Relaxed structures: Ca2MnSbO6

One point defect at a time was put into Ca2MnSbO6: O vacancy (3-fold site); Mn-on-Ca antisite. The perfect cell has 40 atoms. Its lattice was held, and the atoms relaxed.

A neutral O vacancy (3-fold site) in Ca2MnSbO6 (C2/m), 40-atom cell, spin-polarized, not the ground state, relaxed in HSE06:
39
Lattice="-2.8878 5.3877 4.5234 -2.8878 -5.3877 4.5234 9.679 0 0.0272" pbc="T T T"
Ca 6.513 0 1.082
Sb -1.428 -2.663 2.256
Sb 3.221 0 2.274
Sb -1.428 2.663 2.256
O 0.422 -2.524 2.822
O 0.422 2.524 2.822
O 5.106 0 2.877
Ca 5.009 -2.629 3.517
Ca 5.009 2.629 3.517
Ca 0.216 0 3.552
O -1.756 -4.057 3.688
O 3.053 -4.031 3.674
O -1.799 -1.294 3.661
O -1.799 1.294 3.661
O 3.053 4.031 3.674
O -1.756 4.057 3.688
O 3.061 -1.41 3.793
O 3.061 1.41 3.793
Mn -2.887 0 4.532
Mn 1.965 -2.697 4.564
Mn 1.965 2.697 4.564
O 0.843 -3.975 5.339
O 0.843 3.975 5.339
O 5.706 -4.083 5.371
O 0.871 -1.348 5.416
O 5.743 -1.333 5.436
O 0.871 1.348 5.416
O 5.743 1.333 5.436
O 5.706 4.083 5.371
Ca -1.112 -2.578 5.527
Ca 3.731 0 5.514
Ca -1.112 2.578 5.527
O 3.522 -2.753 6.243
O -1.328 0 6.196
O 3.522 2.753 6.243
Sb 0.537 0 6.821
O 2.411 0 7.371
Ca -2.647 0 8.049
Mn 3.806 0 8.925

A neutral O vacancy (3-fold site) in Ca2MnSbO6 (C2/m), 40-atom cell, spin-polarized, not the ground state, relaxed in PBEsol:
39
Lattice="-2.8879 5.391 4.5502 -2.8879 -5.391 4.5502 9.587 0 -0.0316" pbc="T T T"
Ca 6.439 0 1.048
Sb -1.429 -2.664 2.269
Sb 3.173 0 2.253
Sb -1.429 2.664 2.269
O 0.446 -2.513 2.85
O 5.073 0 2.871
O 0.446 2.513 2.85
Ca 4.95 -2.63 3.496
Ca 4.95 2.63 3.496
Ca 0.197 0 3.56
O -1.754 -4.062 3.72
O 3.01 -4.027 3.682
O -1.802 -1.288 3.686
O -1.802 1.288 3.686
O 3.01 4.027 3.682
O -1.754 4.062 3.72
O 3.009 -1.412 3.791
O 3.009 1.412 3.791
Mn 6.688 0 4.517
Mn 1.915 -2.698 4.558
Mn 1.915 2.698 4.558
O 5.618 -4.091 5.335
O 0.795 -3.974 5.333
O 0.795 3.974 5.333
O 5.618 4.091 5.335
O 0.824 -1.355 5.41
O 5.649 -1.332 5.399
O 5.649 1.332 5.399
O 0.824 1.355 5.41
Ca -1.151 -2.577 5.54
Ca 3.659 0 5.502
Ca -1.151 2.577 5.54
O 3.406 -2.762 6.207
O -1.39 0 6.207
O 3.406 2.762 6.207
Sb 0.488 0 6.835
O 2.383 0 7.38
Ca -2.669 0 8.083
Mn 3.722 0 8.926

A neutral O vacancy (3-fold site) in Ca2MnSbO6 (C2/m), 40-atom cell, spin-polarized, not the ground state, relaxed in r2SCAN:
39
Lattice="-2.8996 5.3981 4.5474 -2.8996 -5.3981 4.5474 9.6408 0 -0.0221" pbc="T T T"
Ca 6.478 0 1.055
Sb -1.434 -2.671 2.268
Sb 3.194 0 2.256
Sb -1.434 2.671 2.268
O 0.425 -2.536 2.85
O 0.425 2.536 2.85
O 5.088 0 2.872
Ca 4.977 -2.637 3.491
Ca 4.977 2.637 3.491
Ca 0.2 0 3.555
O -1.766 -4.064 3.706
O 3.022 -4.04 3.667
O -1.814 -1.298 3.67
O -1.814 1.298 3.67
O 3.022 4.04 3.667
O -1.766 4.064 3.706
O 3.025 -1.408 3.777
O 3.025 1.408 3.777
Mn 6.731 0 4.522
Mn 1.932 -2.702 4.561
Mn 1.932 2.702 4.561
O 5.661 -4.09 5.357
O 0.815 -3.985 5.354
O 0.84 -1.35 5.424
O 5.692 -1.338 5.416
O 0.84 1.35 5.424
O 5.692 1.338 5.416
O 0.815 3.985 5.354
O 5.661 4.09 5.357
Ca -1.147 -2.58 5.549
Ca 3.683 0 5.513
Ca -1.147 2.58 5.549
O 3.458 -2.753 6.214
O -1.371 0 6.201
O 3.458 2.753 6.214
Sb 0.498 0 6.832
O 2.38 0 7.387
Ca -2.671 0 8.073
Mn 3.754 0 8.935

A neutral O vacancy (3-fold site) in Ca2MnSbO6 (C2/m), 40-atom cell, spin-polarized, not the ground state, relaxed in r2SCAN+rVV10:
39
Lattice="-2.8982 5.3845 4.5438 -2.8982 -5.3845 4.5438 9.5949 0 -0.0486" pbc="T T T"
Ca 6.441 0 1.04
Sb 3.163 0 2.235
Sb -1.434 -2.667 2.268
Sb -1.434 2.667 2.268
O 0.423 -2.54 2.853
O 5.059 0 2.86
O 0.423 2.54 2.853
Ca 4.947 -2.63 3.463
Ca 0.193 0 3.536
Ca 4.947 2.63 3.463
O 2.997 -4.03 3.648
O 2.997 4.03 3.648
O -1.767 -4.053 3.704
O -1.819 -1.296 3.662
O -1.819 1.296 3.662
O -1.767 4.053 3.704
O 2.996 -1.403 3.752
O 2.996 1.403 3.752
Mn 1.909 -2.695 4.542
Mn 6.681 0 4.486
Mn 1.909 2.695 4.542
O 5.625 -4.079 5.335
O 0.801 -3.977 5.342
O 0.801 3.977 5.342
O 5.625 4.079 5.335
O 0.823 -1.346 5.407
O 5.65 -1.335 5.388
O 0.823 1.346 5.407
O 5.65 1.335 5.388
Ca -1.16 -2.573 5.543
Ca 3.645 0 5.49
Ca -1.16 2.573 5.543
O 3.416 -2.743 6.179
O -1.388 0 6.179
O 3.416 2.743 6.179
Sb 0.478 0 6.812
O 2.356 0 7.368
Ca -2.675 0 8.053
Mn 3.719 0 8.912

A neutral Mn-on-Ca antisite in Ca2MnSbO6 (C2/m), 40-atom cell, spin-polarized, not the ground state, relaxed in HSE06:
40
Lattice="-2.8878 5.3877 4.5234 -2.8878 -5.3877 4.5234 9.679 0 0.0272" pbc="T T T"
Mn 0.006 0 0.029
Ca 6.582 0 1.037
O 1.444 0 1.879
Sb 3.357 0 2.317
O 0.42 -2.809 2.86
O 5.229 0 2.875
O 0.42 2.809 2.86
Ca 5.036 -2.701 3.524
Ca 5.036 2.701 3.524
O -1.696 -1.285 3.647
Mn 0.168 0 3.574
O -1.696 1.285 3.647
O -1.809 -4.064 3.68
O 3.012 -4.021 3.655
O 3.071 -1.389 3.717
O 3.071 1.389 3.717
O 3.012 4.021 3.655
O -1.809 4.064 3.68
Mn 1.918 -2.694 4.504
Mn -2.853 0 4.508
Mn 1.918 2.694 4.504
O 0.835 -1.34 5.311
O 0.835 1.34 5.311
O 5.707 -4.054 5.394
O 0.812 -4.016 5.425
O 5.741 -1.33 5.385
O 5.741 1.33 5.385
O 0.812 4.016 5.425
O 5.707 4.054 5.394
Ca -1.151 -2.662 5.539
Ca -1.151 2.662 5.539
Ca 3.733 0 5.568
O 3.526 -2.707 6.228
O -1.345 0 6.175
O 3.526 2.707 6.228
Sb -4.305 -2.693 6.784
Sb 0.495 0 6.765
Sb -4.305 2.693 6.784
O 2.329 0 7.37
Ca -2.669 0 8.022

A neutral Mn-on-Ca antisite in Ca2MnSbO6 (C2/m), 40-atom cell, spin-polarized, not the ground state, relaxed in PBEsol:
40
Lattice="-2.8879 5.391 4.5502 -2.8879 -5.391 4.5502 9.587 0 -0.0316" pbc="T T T"
Mn 0 0 0.028
Ca 6.504 0 0.997
O 1.363 0 1.892
Sb -1.417 -2.694 2.274
Sb 3.306 0 2.312
Sb -1.417 2.694 2.274
O 0.44 -2.837 2.884
O 5.207 0 2.875
O 0.44 2.837 2.884
Ca 4.974 -2.71 3.5
Ca 4.974 2.71 3.5
Mn 0.144 0 3.587
O -1.812 -4.07 3.716
O 2.967 -4.022 3.656
O 3.038 -1.399 3.727
O -1.678 -1.27 3.672
O -1.678 1.27 3.672
O 3.038 1.399 3.727
O 2.967 4.022 3.656
O -1.812 4.07 3.716
Mn 1.874 -2.698 4.501
Mn -2.865 0 4.523
Mn 1.874 2.698 4.501
O 0.785 -1.337 5.283
O 5.653 -1.331 5.343
O 0.785 1.337 5.283
O 5.653 1.331 5.343
O 5.609 -4.061 5.353
O 0.763 -4.012 5.428
O 0.763 4.012 5.428
O 5.609 4.061 5.353
Ca -1.184 -2.655 5.553
Ca 3.66 0 5.555
Ca -1.184 2.655 5.553
O 3.415 -2.708 6.199
O -1.412 0 6.172
O 3.415 2.708 6.199
Sb 0.449 0 6.77
O 2.301 0 7.387
Ca -2.682 0 8.063

A neutral Mn-on-Ca antisite in Ca2MnSbO6 (C2/m), 40-atom cell, spin-polarized, not the ground state, relaxed in r2SCAN:
40
Lattice="-2.8996 5.3981 4.5474 -2.8996 -5.3981 4.5474 9.6408 0 -0.0221" pbc="T T T"
Mn 0.003 0 0.029
Ca 6.545 0 1.009
O 1.406 0 1.872
Sb 3.332 0 2.309
O 0.42 -2.822 2.88
O 5.215 0 2.873
O 0.42 2.822 2.88
Ca 5.004 -2.71 3.5
Ca 5.004 2.71 3.5
O 2.983 -4.031 3.646
Mn 0.15 0 3.577
O 2.983 4.031 3.646
O -1.824 -4.07 3.696
O 3.048 -1.392 3.712
O -1.701 -1.284 3.66
O -1.701 1.284 3.66
O 3.048 1.392 3.712
O -1.824 4.07 3.696
Mn 1.891 -2.699 4.507
Mn -2.873 0 4.525
Mn 1.891 2.699 4.507
O 0.804 -1.338 5.311
O 0.804 1.338 5.311
O 5.654 -4.06 5.374
O 0.78 -4.025 5.436
O 5.691 -1.335 5.366
O 5.691 1.335 5.366
O 0.78 4.025 5.436
O 5.654 4.06 5.374
Ca -1.182 -2.665 5.56
Ca 3.685 0 5.566
Ca -1.182 2.665 5.56
O 3.461 -2.713 6.204
O -1.388 0 6.178
O 3.461 2.713 6.204
Sb -4.324 -2.699 6.819
Sb 0.46 0 6.775
Sb -4.324 2.699 6.819
O 2.3 0 7.39
Ca -2.692 0 8.051

A neutral Mn-on-Ca antisite in Ca2MnSbO6 (C2/m), 40-atom cell, spin-polarized, not the ground state, relaxed in r2SCAN+rVV10:
40
Lattice="-2.8982 5.3845 4.5438 -2.8982 -5.3845 4.5438 9.5949 0 -0.0486" pbc="T T T"
Mn 0.002 0 0.028
Ca 6.509 0 0.992
O 1.385 0 1.854
Sb 3.309 0 2.294
O 0.418 -2.814 2.88
O 5.192 0 2.858
O 0.418 2.814 2.88
Ca 4.974 -2.703 3.472
Ca 4.974 2.703 3.472
O 2.959 -4.021 3.628
Mn 0.141 0 3.564
O 2.959 4.021 3.628
O -1.827 -4.059 3.689
O 3.023 -1.387 3.693
O -1.705 -1.281 3.653
O -1.705 1.281 3.653
O 3.023 1.387 3.693
O -1.827 4.059 3.689
Mn 1.873 -2.693 4.494
Mn -2.874 0 4.519
Mn 1.873 2.693 4.494
O 5.613 -4.049 5.345
O 0.788 -1.334 5.297
O 5.649 -1.333 5.338
O 0.788 1.334 5.297
O 5.649 1.333 5.338
O 5.613 4.049 5.345
O 0.763 -4.015 5.422
O 0.763 4.015 5.422
Ca 3.649 0 5.546
Ca -1.196 -2.659 5.553
Ca -1.196 2.659 5.553
O 3.417 -2.706 6.169
O -1.407 0 6.158
O 3.417 2.706 6.169
Sb -4.323 -2.692 6.813
Sb 0.44 0 6.757
Sb -4.323 2.692 6.813
O 2.279 0 7.375
Ca -2.698 0 8.035
